CrNb3WN5 (P3m1)

This crystal was modelled from TaNb3WN5 (P3m1; itself made from NbN by substitution) by replacing Ta by Cr.

We optimised the atoms and lattice with plane-wave PBEsol in VASP, keeping the symmetry. We then ran SCAN (VASP) on the result. For comparison we relaxed it with the machine-learned potential PET-OMat-S.

Computing times, on virtual CPUs of a shared Intel Xeon server
Method | k-points | One run
PBEsol (VASP) | 13×13×2 | 3.8 min on 2 CPUs
SCAN (VASP) | 13×13×2 | 66 min on 1 CPU
PET-OMat-S | n/a | under 1 s on 1 CPU
One run is the wall time to compute the 10-atom cell from scratch, at fixed geometry with those k-points, plus any analysis of its bands, orbitals and charges, which differs between methods.

The density of states is a broadened average over interpolated bands, and can be 20% or more from the value at the Fermi level itself. The spins were started parallel, and another order may lie lower.

The crystal is trigonal (P3m1). Its primitive cell in extended XYZ format, in Å:
10
Lattice="1.4436 -2.5004 0 -2.8872 0 0 0 0 -13.9321" pbc="T T T"
N 0 -1.667 -0.069
N 0 -1.667 -11.127
N 0 -1.667 -8.228
N 0 -1.667 -5.505
N 0 -1.667 -2.941
Nb 0 0 -12.575
Nb 0 0 -9.7
Nb 0 0 -1.521
Cr 0 0 -4.186
W 0 0 -6.843

At 0 K, PET-OMat-S finds it unstable, with imaginary vibration at the zone centre (down to 64i cm⁻¹).

Method | Formation energy (eV/atom) | Spin moment per atom (μB) | Volume per atom (Å³) | Density of states at E_F (states/eV per atom)
PBEsol | −0.991 | 0.11 | 10.06 | 0.44
PET-OMat-S | −0.818 | n/a | 10.54 | n/a
SCAN | n/a | 0.17 | n/a | 0.29

It has no band gap in PBEsol.